Relaxed structures: MgLiP

Films of MgLiP with (10-10) faces were cut to different thicknesses. Each has the bulk's composition, and bare surfaces. Indices refer to the conventional cell of the ordered crystal (P-62m). The in-plane lattice was held at the bulk's, and all atoms relaxed.

The (10-10) surface of MgLiP (P-62m), 5.7 Å film, relaxed in PBE:
9
Lattice="6.5483 0 0 0 3.8543 0 0 0 17.6275" pbc="T T F"
Mg 1.564 1.927 6.747
P 0.089 0 6.886
Li 4.246 0 7.405
Li 1.729 0 8.814
P 3.37 1.927 8.814
Mg 6.019 1.927 8.814
Li 4.246 0 10.223
P 0.089 0 10.742
Mg 1.564 1.927 10.881

The (10-10) surface of MgLiP (P-62m), 11.3 Å film, relaxed in PBE:
18
Lattice="6.5483 0 0 0 3.8543 0 0 0 23.3" pbc="T T F"
Mg 1.536 1.927 6.778
P 0.051 0 6.987
Li 4.197 0 7.344
P 3.322 1.927 8.704
Mg 5.971 1.927 8.817
Li 1.717 0 8.869
Li 4.116 0 10.134
P 0.028 0 10.768
Mg 1.982 1.927 11.111
Mg 5.256 1.927 12.189
P 3.302 0 12.532
Li 0.842 0 13.166
Li 4.991 0 14.431
Mg 2.697 1.927 14.483
P 0.048 1.927 14.596
Li 0.923 0 15.956
P 3.325 0 16.313
Mg 4.81 1.927 16.522

The (10-10) surface of MgLiP (P-62m), 17.0 Å film, relaxed in PBE:
27
Lattice="6.5483 0 0 0 3.8543 0 0 0 28.9724" pbc="T T F"
Mg 1.527 1.927 6.773
P 0.042 0 6.974
Li 4.188 0 7.355
P 3.31 1.927 8.72
Mg 5.963 1.927 8.813
Li 1.703 0 8.862
Li 4.099 0 10.151
P 0.017 0 10.743
Mg 1.948 1.927 11.125
Mg 5.253 1.927 12.18
P 3.295 0 12.581
Li 0.82 0 13.121
Li 4.987 0 14.486
P 0.025 1.927 14.486
Mg 2.69 1.927 14.486
Li 0.82 0 15.852
P 3.295 0 16.392
Mg 5.253 1.927 16.792
Mg 1.948 1.927 17.847
P 0.017 0 18.229
Li 4.099 0 18.821
Li 1.703 0 20.11
Mg 5.963 1.927 20.16
P 3.31 1.927 20.252
Li 4.188 0 21.618
P 0.042 0 21.998
Mg 1.527 1.927 22.2

The (10-10) surface of MgLiP (P-62m), 22.7 Å film, relaxed in PBE:
36
Lattice="6.5483 0 0 0 3.8543 0 0 0 34.6449" pbc="T T F"
Mg 1.522 1.927 6.778
P 0.037 0 6.982
Li 4.182 0 7.357
P 3.305 1.927 8.722
Mg 5.958 1.927 8.818
Li 1.698 0 8.868
Li 4.095 0 10.153
P 0.013 0 10.752
Mg 1.947 1.927 11.127
Mg 5.247 1.927 12.186
P 3.289 0 12.577
Li 0.816 0 13.133
Li 4.979 0 14.484
P 0.017 1.927 14.507
Mg 2.687 1.927 14.486
Li 0.807 0 15.873
P 3.289 0 16.367
Mg 5.224 1.927 16.806
Mg 1.95 1.927 17.839
P 0.015 0 18.278
Li 4.082 0 18.772
P 3.291 1.927 20.138
Li 1.705 0 20.161
Mg 5.961 1.927 20.159
Li 4.09 0 21.511
P 0.015 0 22.068
Mg 1.973 1.927 22.458
Mg 5.221 1.927 23.518
P 3.287 0 23.892
Li 0.821 0 24.492
Li 4.973 0 25.777
Mg 2.684 1.927 25.827
P 0.031 1.927 25.923
Li 0.908 0 27.287
P 3.311 0 27.663
Mg 4.796 1.927 27.866
